Computed properties of Al4Ta3NbO16 (Immm)

This crystal was built from AlNbO4 (P2/m; itself made from SnO2 by substitution) by replacing 75% of the Nb by Ta in an ordered pattern.

Structure relaxed by r2SCAN in the program VASP. Also run on that structure: the hybrid HSE06@PBE (GPAW). Relaxed separately: PBEsol (VASP).

Computing times, on virtual CPUs of a shared server
Method | k-points | One run
r2SCAN (VASP) | 4×4×4 | not given
r2SCAN (GPAW) | 4×4×4 | 41 min on 8 CPUs
PBEsol (VASP) | 4×4×4 | not given
mBJ (VASP) | 4×4×4 | not given
HSE06@PBE (GPAW) | 2×2×2 | 11 min on 4 CPUs
One run is the wall time to compute the 24-atom cell from scratch, at fixed geometry with those k-points, plus any analysis of its bands, orbitals and charges, which differs between methods.

{"space_group": "Immm (No. 71)", "abc_angstrom": [6.382, 6.492, 11.96], "angles": [90, 90, 90], "sites": [["O", "8l", 0, 0.2978, 0.1249], ["O", "8l", 0, 0.2983, 0.3748], ["O", "4f", 0.1912, 0, 0.5], ["O", "8m", 0.1913, 0, 0.2502], ["O", "4e", 0.192, 0, 0], ["Al", "4i", 0, 0, 0.1254], ["Al", "4i", 0, 0, 0.3752], ["Ta", "2d", 0, 0.5, 0], ["Ta", "4j", 0.5, 0, 0.2497], ["Nb", "2b", 0.5, 0, 0]]}

At 0 K, the machine-learned potential MACE-MPA-0 finds it unstable, with imaginary vibration at the zone centre (down to 39i cm⁻¹).

Property | r2SCAN | HSE06@PBE | PBEsol
Band gap (eV) | 2.15 | 3.64 | 1.67
Formation energy (eV/atom) | −3.165 | n/a | −2.959
Volume per atom (Å³) | 10.32 | n/a | 10.34
Harmonic-mean electron mass (m_e) | 0.959 | n/a | 0.864
Harmonic-mean hole mass (m_e) | 1.63 | n/a | 1.64

In r2SCAN the gap is direct in this ordered cell; the valence edge is mainly O p; the conduction edge is mainly Ta d and Nb d. mBJ in the program VASP disagrees on the harmonic-mean electron mass, giving 1.420 m_e.